Relaxed structures: Mo3VS3Te5

In Mo3VS3Te5, one Mo atom in 6 (site 1 of 3) was replaced by Ta, W or Bi. All runs used one cell of 24 atoms, in which the atoms and the lattice relaxed.

Mo3VS3Te5 (P1), relaxed in r2SCAN+rVV10:
24
Lattice="0 6.8042 0.0009 1.2175 -3.4028 -5.7757 -13.7307 -1.7009 0.1242" pbc="T T T"
S -7.419 -3.404 -5.593
S -7.419 -0.002 -5.592
Te -0.55 -1.7 -5.128
Te -0.55 1.702 -5.128
V -2.468 0.001 -4.375
V -2.468 3.403 -4.375
Mo -9.247 -3.403 -3.972
Mo -9.247 -0.001 -3.971
Te -11.279 -1.702 -3.382
Te -11.279 1.7 -3.381
Te -4.744 0 -3.02
Te -4.744 3.402 -3.02
S -8.033 -1.702 -2.707
S -8.033 1.7 -2.707
S -1.42 0 -2.325
S -1.42 3.402 -2.325
Mo -3.03 1.701 -1.772
Mo -3.03 5.103 -1.772
Mo -9.844 -1.702 -1.076
Mo -9.845 1.7 -1.075
Te -11.891 -0.001 -0.513
Te -11.891 3.401 -0.513
Te -5.154 1.702 -0.044
Te -5.154 5.104 -0.043

Mo3VS3Te5 (started in P1), relaxed in rVV10 (doubtful: it relaxed to a cell whose proportions differ from the given one's by over 8%):
{"group": "Cm", "cell": {"a": 27.544, "b": 3.455, "c": 5.993, "beta": 102.55}, "sites": [["Mo", "2a", 0.124, 0.5, 0.3125], ["Mo", "2a", 0.367, 0.5, 0.2011], ["Mo", "2a", 0.3675, 0, 0.7029], ["S", "2a", 0.0693, 0, 0.406], ["S", "2a", 0.3129, 0, 0.9809], ["S", "2a", 0.3132, 0.5, 0.4812], ["Te", "2a", 0.0587, 0.5, 0.8899], ["Te", "2a", 0.1893, 0.5, 0.0171], ["Te", "2a", 0.1973, 0, 0.5322], ["Te", "2a", 0.4382, 0.5, 0.6044], ["Te", "2a", 0.4386, 0, 0.1082], ["V", "2a", 0.1237, 0, 0.7635]]}

Ta substituting for Mo (site 1 of 3) in Mo3VS3Te5 (P1), 1 in 6, relaxed in r2SCAN+rVV10:
24
Lattice="-0.0019 6.8622 -0.0004 1.2335 -3.4311 -5.8192 -13.6267 -1.7121 0.1843" pbc="T T T"
S -7.32 -3.449 -5.592
S -7.321 0.024 -5.592
Te -0.537 -1.711 -5.145
Te -0.542 1.715 -5.145
V -2.445 -0.001 -4.381
V -2.441 3.435 -4.383
Mo -9.136 -3.432 -3.969
Mo -9.137 0.006 -3.969
Te -11.155 -1.714 -3.368
Te -11.175 1.717 -3.392
Te -4.721 0 -3.013
Te -4.719 3.432 -3.014
S -7.969 -1.713 -2.703
S -7.935 1.718 -2.72
S -1.42 0.002 -2.324
S -1.42 3.433 -2.323
Mo -3.011 1.716 -1.761
Mo -3.011 5.148 -1.763
Mo -9.744 -1.713 -1.044
Ta -9.703 1.718 -1.038
Te -11.804 -0.015 -0.473
Te -11.805 3.45 -0.473
Te -5.134 1.715 -0.018
Te -5.135 5.148 -0.018

Ta substituting for Mo (site 1 of 3) in Mo3VS3Te5 (P1), 1 in 6, relaxed in rVV10 (doubtful: it relaxed to a cell whose proportions differ from the given one's by over 8%):
24
Lattice="0.0007 6.9662 0.0001 1.25 -3.483 -5.9051 -13.7042 -1.7432 0.2123" pbc="T T T"
S -7.339 -3.505 -5.652
S -7.338 0.019 -5.652
Te -0.511 -1.739 -5.217
Te -0.512 1.738 -5.217
V -2.447 -0.001 -4.445
V -2.442 3.483 -4.447
Mo -9.178 -3.488 -4.003
Mo -9.177 0.002 -4.003
Te -11.233 -1.743 -3.394
Te -11.248 1.74 -3.415
Te -4.763 -0.001 -3.054
Te -4.76 3.484 -3.055
S -7.998 -1.743 -2.72
S -7.962 1.74 -2.736
S -1.413 -0.001 -2.359
S -1.411 3.483 -2.357
Mo -3.017 1.741 -1.785
Mo -3.018 5.224 -1.784
Mo -9.792 -1.743 -1.035
Ta -9.747 1.74 -1.027
Te -11.888 -0.017 -0.459
Te -11.888 3.498 -0.458
Te -5.179 1.74 -0.018
Te -5.181 5.225 -0.018

W substituting for Mo (site 1 of 3) in Mo3VS3Te5 (P1), 1 in 6, relaxed in r2SCAN+rVV10:
24
Lattice="-0.0001 6.8011 0 1.2183 -3.4006 -5.7738 -13.7501 -1.7001 0.1221" pbc="T T T"
S -7.432 -3.393 -5.599
S -7.432 -0.007 -5.599
Te -0.554 -1.7 -5.124
Te -0.553 1.7 -5.124
V -2.472 0.001 -4.373
V -2.472 3.399 -4.373
Mo -9.267 -3.392 -3.97
Mo -9.267 -0.008 -3.97
Te -11.302 -1.7 -3.387
Te -11.291 1.701 -3.385
Te -4.749 0 -3.019
Te -4.749 3.401 -3.018
S -8.046 -1.7 -2.709
S -8.049 1.701 -2.701
S -1.424 0 -2.323
S -1.425 3.401 -2.323
Mo -3.034 1.7 -1.772
Mo -3.035 5.101 -1.77
Mo -9.863 -1.7 -1.09
W -9.844 1.7 -1.075
Te -11.904 0 -0.516
Te -11.904 3.401 -0.516
Te -5.157 1.7 -0.043
Te -5.16 5.101 -0.043

W substituting for Mo (site 1 of 3) in Mo3VS3Te5 (P1), 1 in 6, relaxed in rVV10 (doubtful: it relaxed to a cell whose proportions differ from the given one's by over 8%):
24
Lattice="0.0001 6.9089 0 1.234 -3.4545 -5.8632 -13.7902 -1.7274 0.153" pbc="T T T"
S -7.42 -3.448 -5.662
S -7.42 -0.007 -5.662
Te -0.524 -1.727 -5.199
Te -0.523 1.727 -5.199
V -2.472 0.001 -4.438
V -2.472 3.453 -4.438
Mo -9.276 -3.445 -4.006
Mo -9.276 -0.009 -4.006
Te -11.348 -1.727 -3.412
Te -11.335 1.727 -3.41
Te -4.785 0 -3.058
Te -4.784 3.455 -3.057
S -8.045 -1.727 -2.728
S -8.046 1.727 -2.719
S -1.412 0 -2.359
S -1.413 3.455 -2.358
Mo -3.036 1.727 -1.793
Mo -3.037 5.182 -1.792
Mo -9.878 -1.727 -1.08
W -9.856 1.727 -1.065
Te -11.958 0 -0.5
Te -11.958 3.455 -0.5
Te -5.198 1.727 -0.04
Te -5.2 5.182 -0.04

Bi substituting for Mo (site 1 of 3) in Mo3VS3Te5 (P1), 1 in 6, relaxed in r2SCAN+rVV10:
24
Lattice="-0.0021 6.9407 -0.0022 1.2482 -3.4688 -5.9415 -13.6845 -1.7313 0.209" pbc="T T T"
S -7.273 -3.74 -5.567
S -7.277 0.278 -5.569
Te -0.538 -1.739 -5.256
Te -0.538 1.744 -5.251
V -2.425 -0.004 -4.462
V -2.427 3.476 -4.46
Mo -9.272 -3.543 -4.083
Mo -9.274 0.085 -4.084
Te -11.229 -1.729 -3.484
Te -11.323 1.743 -3.384
Te -4.681 -0.008 -3.043
S -7.887 1.741 -2.977
Te -4.681 3.478 -3.043
S -8.112 -1.729 -2.858
S -1.417 0.005 -2.385
S -1.412 3.467 -2.38
Mo -3 1.736 -1.787
Mo -2.983 5.206 -1.79
Mo -9.797 -1.733 -1.146
Bi -9.449 1.736 -0.889
Te -12.031 -0.27 -0.457
Te -12.035 3.747 -0.459
Te -5.108 1.733 0.001
Te -5.092 5.205 -0.002

Bi substituting for Mo (site 1 of 3) in Mo3VS3Te5 (P1), 1 in 6, relaxed in rVV10 (doubtful: it relaxed to a cell whose proportions differ from the given one's by over 8%):
24
Lattice="-0.0012 7.067 -0.0025 1.2648 -3.5316 -6.0261 -13.7388 -1.7647 0.2401" pbc="T T T"
S -7.265 -3.813 -5.621
S -7.267 0.282 -5.624
Te -0.52 -1.767 -5.322
Te -0.521 1.773 -5.316
V -2.438 -0.004 -4.522
V -2.436 3.542 -4.521
Mo -9.279 -3.611 -4.114
Mo -9.28 0.085 -4.117
Te -11.272 -1.762 -3.51
Te -11.378 1.773 -3.417
Te -4.729 -0.009 -3.076
Te -4.728 3.545 -3.077
S -7.869 1.771 -3.009
S -8.116 -1.763 -2.873
S -1.425 0.007 -2.416
S -1.418 3.531 -2.411
Mo -3.017 1.769 -1.805
Mo -2.995 5.301 -1.808
Mo -9.815 -1.768 -1.129
Bi -9.459 1.764 -0.894
Te -12.085 -0.255 -0.444
Te -12.087 3.788 -0.447
Te -5.162 1.766 0.007
Te -5.143 5.302 0.003
